Relaxed structures: ScAgZn4

In ScAgZn4, every Ag atom was replaced by Zr, Hf or Ta. Each began in the structure of ScAgZn4, and the atoms and the lattice relaxed within its symmetry.

ScAgZn4 (P63mc), relaxed in r2SCAN-L (VASP):
{"group": "P6_3mc", "cell": {"a": 5.098, "c": 8.515}, "sites": [["Ag", "2b", "1/3", "2/3", 0.0732], ["Sc", "2b", "1/3", "2/3", 0.4426], ["Zn", "2a", 0, 0, 0.4922], ["Zn", "6c", 0.1704, 0.3409, 0.7473]]}

ScAgZn4 (P63mc), relaxed in r2SCAN+SOC (our DFT code):
{"group": "P6_3mc", "cell": {"a": 5.069, "c": 8.496}, "sites": [["Ag", "2b", "1/3", "2/3", 0.0744], ["Sc", "2b", "1/3", "2/3", 0.4431], ["Zn", "2a", 0, 0, 0.4917], ["Zn", "6c", 0.17, 0.3401, 0.7469]]}

ScAgZn4 (P63mc), relaxed in HISS (our DFT code):
{"group": "P6_3mc", "cell": {"a": 5.119, "c": 8.574}, "sites": [["Ag", "2b", "1/3", "2/3", 0.0734], ["Sc", "2b", "1/3", "2/3", 0.4442], ["Zn", "2a", 0, 0, 0.491], ["Zn", "6c", 0.1699, 0.3397, 0.7471]]}

ZrScZn4 (P63mc), relaxed in PBEsol (our DFT code):
{"group": "P6_3mc", "cell": {"a": 5.191, "c": 8.274}, "sites": [["Sc", "2b", "1/3", "2/3", 0.4357], ["Zn", "2a", 0, 0, 0.0026], ["Zn", "6c", 0.1713, 0.3426, 0.7494], ["Zr", "2b", "1/3", "2/3", 0.0636]]}

ZrScZn4 (P63mc), relaxed in r2SCAN+SOC (our DFT code):
{"group": "P6_3mc", "cell": {"a": 5.224, "c": 8.361}, "sites": [["Sc", "2b", "1/3", "2/3", 0.4349], ["Zn", "2a", 0, 0, 0.003], ["Zn", "6c", 0.1714, 0.3429, 0.7495], ["Zr", "2b", "1/3", "2/3", 0.0638]]}

ZrScZn4 (P63mc), relaxed in HSE06 (our DFT code):
{"group": "P6_3mc", "cell": {"a": 5.272, "c": 8.457}, "sites": [["Sc", "2b", "1/3", "2/3", 0.4339], ["Zn", "2a", 0, 0, 0.0037], ["Zn", "6c", 0.1718, 0.3436, 0.7495], ["Zr", "2b", "1/3", "2/3", 0.0639]]}

HfScZn4 (P63mc), relaxed in PBEsol (our DFT code):
{"group": "P6_3mc", "cell": {"a": 5.168, "c": 8.262}, "sites": [["Hf", "2b", "1/3", "2/3", 0.0621], ["Sc", "2b", "1/3", "2/3", 0.4368], ["Zn", "2a", 0, 0, 0.0021], ["Zn", "6c", 0.1715, 0.343, 0.7497]]}

HfScZn4 (P63mc), relaxed in r2SCAN+SOC (our DFT code):
{"group": "P6_3mc", "cell": {"a": 5.196, "c": 8.339}, "sites": [["Hf", "2b", "1/3", "2/3", 0.0622], ["Sc", "2b", "1/3", "2/3", 0.4362], ["Zn", "2a", 0, 0, 0.0023], ["Zn", "6c", 0.1716, 0.3432, 0.7498]]}

HfScZn4 (P63mc), relaxed in HSE06 (our DFT code):
{"group": "P6_3mc", "cell": {"a": 5.256, "c": 8.439}, "sites": [["Hf", "2b", "1/3", "2/3", 0.0617], ["Sc", "2b", "1/3", "2/3", 0.4361], ["Zn", "2a", 0, 0, 0.0027], ["Zn", "6c", 0.1719, 0.3438, 0.7498]]}

ScTaZn4 (P63mc), relaxed in PBEsol (our DFT code):
{"group": "P6_3mc", "cell": {"a": 5.092, "c": 8.109}, "sites": [["Sc", "2b", "1/3", "2/3", 0.4326], ["Ta", "2b", "1/3", "2/3", 0.0667], ["Zn", "2a", 0, 0, 0.0027], ["Zn", "6c", 0.1721, 0.3442, 0.7494]]}

ScTaZn4 (P63mc), relaxed in r2SCAN-L (VASP):
{"group": "P6_3mc", "cell": {"a": 5.129, "c": 8.215}, "sites": [["Sc", "2b", "1/3", "2/3", 0.4328], ["Ta", "2b", "1/3", "2/3", 0.0661], ["Zn", "2a", 0, 0, 0.0026], ["Zn", "6c", 0.1721, 0.3442, 0.7495]]}

ScTaZn4 (P63mc), relaxed in r2SCAN+SOC (our DFT code):
{"group": "P6_3mc", "cell": {"a": 5.114, "c": 8.198}, "sites": [["Sc", "2b", "1/3", "2/3", 0.4329], ["Ta", "2b", "1/3", "2/3", 0.0654], ["Zn", "2a", 0, 0, 0.0031], ["Zn", "6c", 0.1721, 0.3441, 0.7496]]}

ScTaZn4 (P63mc), relaxed in HISS (our DFT code):
{"group": "P6_3mc", "cell": {"a": 5.142, "c": 8.249}, "sites": [["Sc", "2b", "1/3", "2/3", 0.4319], ["Ta", "2b", "1/3", "2/3", 0.0677], ["Zn", "2a", 0, 0, 0.0035], ["Zn", "6c", 0.1723, 0.3446, 0.749]]}

ScTaZn4 (P63mc), relaxed in HSE06 (our DFT code):
{"group": "P6_3mc", "cell": {"a": 5.161, "c": 8.273}, "sites": [["Sc", "2b", "1/3", "2/3", 0.4318], ["Ta", "2b", "1/3", "2/3", 0.0669], ["Zn", "2a", 0, 0, 0.0036], ["Zn", "6c", 0.1724, 0.3447, 0.7493]]}

ZrScZn4 (P63mc), held on the lattice of ScAgZn4, relaxed in r2SCAN (our DFT code):
{"group": "P6_3mc", "cell": {"a": 5.07, "c": 8.497}, "sites": [["Sc", "2b", "1/3", "2/3", 0.4329], ["Zn", "2a", 0, 0, 0.0031], ["Zn", "6c", 0.1709, 0.3417, 0.75], ["Zr", "2b", "1/3", "2/3", 0.064]]}

ZrScZn4 (P63mc), held on the lattice of ScAgZn4, relaxed in PBEsol (our DFT code):
{"group": "P6_3mc", "cell": {"a": 5.032, "c": 8.439}, "sites": [["Sc", "2b", "1/3", "2/3", 0.4338], ["Zn", "2a", 0, 0, 0.0029], ["Zn", "6c", 0.1707, 0.3414, 0.7499], ["Zr", "2b", "1/3", "2/3", 0.0636]]}

ZrScZn4 (P63mc), held on the lattice of ScAgZn4, relaxed in r2SCAN+SOC (our DFT code):
{"group": "P6_3mc", "cell": {"a": 5.069, "c": 8.496}, "sites": [["Sc", "2b", "1/3", "2/3", 0.4329], ["Zn", "2a", 0, 0, 0.0031], ["Zn", "6c", 0.1709, 0.3417, 0.75], ["Zr", "2b", "1/3", "2/3", 0.064]]}

ZrScZn4 (P63mc), held on the lattice of ScAgZn4, relaxed in HSE06 (our DFT code):
{"group": "P6_3mc", "cell": {"a": 5.134, "c": 8.606}, "sites": [["Sc", "2b", "1/3", "2/3", 0.4311], ["Zn", "2a", 0, 0, 0.0039], ["Zn", "6c", 0.1712, 0.3424, 0.7501], ["Zr", "2b", "1/3", "2/3", 0.0648]]}
